Relaxed structures: Hf3TaSi8

In Hf3TaSi8, every Ta atom was replaced by V or Nb. Each began in the structure of Hf3TaSi8, and the atoms and the lattice relaxed within its symmetry.

Hf3VSi8 (C222), relaxed in PBE (GPAW):
{"group": "C222", "cell": {"a": 8.484, "b": 8.796, "c": 4.965}, "sites": [["Hf", "2b", 0, 0.5, 0], ["Hf", "4k", 0.25, 0.25, 0.7523], ["Si", "4e", 0.1532, 0, 0], ["Si", "4f", 0.1638, 0.5, 0.5], ["Si", "8l", 0.0914, 0.2415, 0.2569], ["V", "2d", 0, 0, 0.5]]}

Hf3NbSi8 (C222), relaxed in PBE (GPAW):
{"group": "C222", "cell": {"a": 8.557, "b": 8.861, "c": 5.017}, "sites": [["Hf", "2b", 0, 0.5, 0], ["Hf", "4k", 0.25, 0.25, 0.7499], ["Nb", "2d", 0, 0, 0.5], ["Si", "4e", 0.1543, 0, 0], ["Si", "4f", 0.1596, 0.5, 0.5], ["Si", "8l", 0.0945, 0.2462, 0.2516]]}
